Relaxed structures: Co3Ni4Al7

One point defect at a time was put into Co3Ni4Al7: Co vacancy (site 2 of 3); C interstitial. The perfect cell has 28 atoms. Its lattice was held, and the atoms relaxed.

Co3Ni4Al7 (Pm), relaxed in r2SCAN:
{"group": "Pm", "cell": {"a": 6.378, "b": 2.826, "c": 9.06, "beta": 98.32}, "sites": [["Al", "1b", 0.0025, 0.5, 0.4986], ["Al", "1b", 0.144, 0.5, 0.2168], ["Al", "1b", 0.2847, 0.5, 0.9273], ["Al", "1b", 0.4238, 0.5, 0.6429], ["Al", "1b", 0.5736, 0.5, 0.3568], ["Al", "1b", 0.7153, 0.5, 0.0721], ["Al", "1b", 0.8561, 0.5, 0.7854], ["Co", "1a", 0.1378, 0, 0.7137], ["Co", "1a", 0.2887, 0, 0.4298], ["Co", "1a", 0.8598, 0, 0.2848], ["Ni", "1a", 0.0014, 0, 0.0001], ["Ni", "1a", 0.4306, 0, 0.1454], ["Ni", "1a", 0.5685, 0, 0.8565], ["Ni", "1a", 0.7132, 0, 0.5696]]}

Co3Ni4Al7 (Pm), relaxed in PBEsol:
{"group": "Pm", "cell": {"a": 6.381, "b": 2.821, "c": 9.066, "beta": 98.35}, "sites": [["Al", "1b", 0.0029, 0.5, 0.4986], ["Al", "1b", 0.143, 0.5, 0.2175], ["Al", "1b", 0.2848, 0.5, 0.9265], ["Al", "1b", 0.4234, 0.5, 0.6427], ["Al", "1b", 0.5729, 0.5, 0.3566], ["Al", "1b", 0.7153, 0.5, 0.0727], ["Al", "1b", 0.8575, 0.5, 0.7854], ["Co", "1a", 0.1383, 0, 0.7136], ["Co", "1a", 0.2893, 0, 0.4295], ["Co", "1a", 0.8584, 0, 0.2854], ["Ni", "1a", 0.0016, 0, 0.0006], ["Ni", "1a", 0.4288, 0, 0.1442], ["Ni", "1a", 0.5705, 0, 0.8565], ["Ni", "1a", 0.7131, 0, 0.5702]]}

Co3Ni4Al7 (Pm), relaxed in r2SCAN+rVV10:
{"group": "Pm", "cell": {"a": 6.365, "b": 2.82, "c": 9.04, "beta": 98.32}, "sites": [["Al", "1b", 0.0025, 0.5, 0.4986], ["Al", "1b", 0.1439, 0.5, 0.2167], ["Al", "1b", 0.2847, 0.5, 0.9274], ["Al", "1b", 0.4239, 0.5, 0.6429], ["Al", "1b", 0.5735, 0.5, 0.3568], ["Al", "1b", 0.7152, 0.5, 0.0722], ["Al", "1b", 0.8562, 0.5, 0.7854], ["Co", "1a", 0.138, 0, 0.7137], ["Co", "1a", 0.2886, 0, 0.4298], ["Co", "1a", 0.8597, 0, 0.2849], ["Ni", "1a", 0.0013, 0, 0.0001], ["Ni", "1a", 0.4305, 0, 0.1454], ["Ni", "1a", 0.5686, 0, 0.8565], ["Ni", "1a", 0.7133, 0, 0.5696]]}

A neutral Co vacancy (site 2 of 3) in Co3Ni4Al7 (Pm), 28-atom cell, relaxed in r2SCAN:
27
Lattice="0 -5.6512 0 6.3781 0 -0.0128 -1.2935 2.8256 8.9676" pbc="T T T"
Ni 0.01 -2.826 0.038
Ni 0.035 0 0.042
Al 4.457 -4.224 0.628
Al 4.457 -1.427 0.628
Ni 2.559 0 1.23
Ni 2.524 -2.826 1.337
Al 0.625 -4.274 2.004
Al 0.625 -1.377 2.004
Co 5.014 0 2.52
Co 5.102 -2.826 2.56
Al 3.148 -4.264 3.214
Al 3.148 -1.387 3.214
Co 1.282 -2.826 3.85
Al -0.579 -1.376 4.453
Al -0.579 1.376 4.453
Ni 3.819 -2.826 5.096
Ni 3.906 0 5.123
Al 1.873 -1.374 5.696
Al 1.873 1.374 5.696
Co -0.022 -2.826 6.374
Co -0.043 0 6.447
Al 4.46 -1.418 7.044
Al 4.46 1.418 7.044
Ni 2.52 -2.826 7.644
Ni 2.516 0 7.624
Al 0.622 -1.407 8.307
Al 0.622 1.407 8.307

A neutral Co vacancy (site 2 of 3) in Co3Ni4Al7 (Pm), 28-atom cell, relaxed in PBEsol:
27
Lattice="0 -5.6421 0 6.3807 0 -0.0146 -1.2966 2.821 8.9723" pbc="T T T"
Ni 0.012 -2.821 0.037
Ni 0.036 0 0.049
Al 4.459 -4.217 0.631
Al 4.459 -1.425 0.631
Ni 2.553 0 1.23
Ni 2.516 -2.821 1.329
Al 0.621 -4.268 2.007
Al 0.621 -1.374 2.007
Co 5.01 0 2.526
Co 5.102 -2.821 2.56
Al 3.147 -4.256 3.214
Al 3.147 -1.386 3.214
Co 1.286 -2.821 3.848
Al -0.583 -1.377 4.455
Al -0.583 1.377 4.455
Ni 3.815 -2.821 5.1
Ni 3.903 0 5.13
Al 1.872 -1.373 5.698
Al 1.872 1.373 5.698
Co -0.019 -2.821 6.371
Co -0.045 0 6.445
Al 4.465 -1.42 7.047
Al 4.465 1.42 7.047
Ni 2.524 0 7.627
Ni 2.526 -2.821 7.652
Al 0.621 -1.406 8.305
Al 0.621 1.406 8.305

A neutral Co vacancy (site 2 of 3) in Co3Ni4Al7 (Pm), 28-atom cell, relaxed in r2SCAN+rVV10:
27
Lattice="0 -5.6407 0 6.3651 0 -0.0122 -1.2901 2.8203 8.9474" pbc="T T T"
Ni 0.01 -2.82 0.04
Ni 0.035 0 0.042
Al 4.449 -4.216 0.627
Al 4.449 -1.425 0.627
Ni 2.554 0 1.227
Ni 2.519 -2.82 1.333
Al 0.624 -4.268 2
Al 0.624 -1.373 2
Co 5.003 0 2.515
Co 5.091 -2.82 2.555
Al 3.14 -4.257 3.208
Al 3.14 -1.383 3.208
Co 1.28 -2.82 3.841
Al -0.577 -1.372 4.443
Al -0.577 1.372 4.443
Ni 3.812 -2.82 5.085
Ni 3.898 0 5.113
Al 1.869 -1.371 5.682
Al 1.869 1.371 5.682
Co -0.021 -2.82 6.36
Co -0.043 0 6.434
Al 4.451 -1.416 7.029
Al 4.451 1.416 7.029
Ni 2.515 -2.82 7.625
Ni 2.511 0 7.608
Al 0.621 -1.405 8.289
Al 0.621 1.405 8.289

A neutral C interstitial in Co3Ni4Al7 (Pm), 28-atom cell, relaxed in r2SCAN:
29
Lattice="0 -5.6512 0 6.3781 0 -0.0128 -1.2935 2.8256 8.9676" pbc="T T T"
Al 4.426 -4.187 0.685
Al 4.426 -1.465 0.685
Ni 2.506 0 1.332
C 5.714 0 1.282
Ni 2.485 -2.826 1.362
Al 0.585 -4.199 2.015
Al 0.585 -1.452 2.015
Co 5.008 -2.826 2.662
Co 4.944 0 2.846
Al 3.076 -4.23 3.267
Al 3.076 -1.421 3.267
Co 1.196 -2.826 3.934
Co 1.197 0 3.92
Al 5.708 -1.432 4.565
Al 5.708 1.432 4.565
Ni 3.755 -2.826 5.149
Ni 3.771 0 5.149
Al 1.859 -1.413 5.801
Al 1.859 1.413 5.801
Co -0.025 -2.826 6.436
Co -0.003 0 6.45
Al 4.468 -1.386 7.009
Al 4.468 1.386 7.009
Ni 2.579 -2.826 7.69
Ni 2.619 0 7.664
Al 0.698 -1.39 8.326
Al 0.698 1.39 8.326
Ni -1.143 -2.826 8.708
Ni -1.246 0 8.963

A neutral C interstitial in Co3Ni4Al7 (Pm), 28-atom cell, relaxed in PBEsol:
29
Lattice="0 -5.6421 0 6.3807 0 -0.0146 -1.2966 2.821 8.9723" pbc="T T T"
Al 4.426 -4.178 0.687
Al 4.426 -1.464 0.687
Ni 2.503 0 1.326
C 5.712 0 1.286
Ni 2.48 -2.821 1.353
Al 0.582 -4.192 2.02
Al 0.582 -1.45 2.02
Co 5 -2.821 2.663
Co 4.935 0 2.848
Al 3.071 -4.221 3.266
Al 3.071 -1.421 3.266
Co 1.194 -2.821 3.935
Co 1.197 0 3.918
Al 5.711 -1.43 4.566
Al 5.711 1.43 4.566
Ni 3.771 0 5.149
Ni 3.754 -2.821 5.153
Al 1.857 -1.411 5.801
Al 1.857 1.411 5.801
Co -0.024 -2.821 6.445
Co 0.002 0 6.455
Al 4.475 -1.384 7.009
Al 4.475 1.384 7.009
Ni 2.589 -2.821 7.694
Ni 2.625 0 7.666
Al 0.698 -1.388 8.327
Al 0.698 1.388 8.327
Ni -1.145 -2.821 8.716
Ni -1.248 0 8.97

A neutral C interstitial in Co3Ni4Al7 (Pm), 28-atom cell, relaxed in r2SCAN+rVV10:
29
Lattice="0 -5.6407 0 6.3651 0 -0.0122 -1.2901 2.8203 8.9474" pbc="T T T"
Al 4.416 -4.179 0.684
Al 4.416 -1.462 0.684
Ni 2.501 0 1.33
C 5.702 0 1.279
Ni 2.481 -2.82 1.359
Al 0.586 -4.191 2.01
Al 0.586 -1.449 2.01
Co 4.999 -2.82 2.656
Co 4.934 0 2.842
Al 3.071 -4.222 3.26
Al 3.071 -1.419 3.26
Co 1.194 -2.82 3.924
Co 1.194 0 3.911
Al 5.696 -1.43 4.555
Al 5.696 1.43 4.555
Ni 3.748 -2.82 5.138
Ni 3.763 0 5.138
Al 1.856 -1.41 5.788
Al 1.856 1.41 5.788
Co -0.024 -2.82 6.421
Co -0.003 0 6.436
Al 4.459 -1.384 6.994
Al 4.459 1.384 6.994
Ni 2.612 0 7.647
Ni 2.575 -2.82 7.673
Al 0.697 -1.387 8.308
Al 0.697 1.387 8.308
Ni -1.139 -2.82 8.687
Ni -1.243 0 8.943
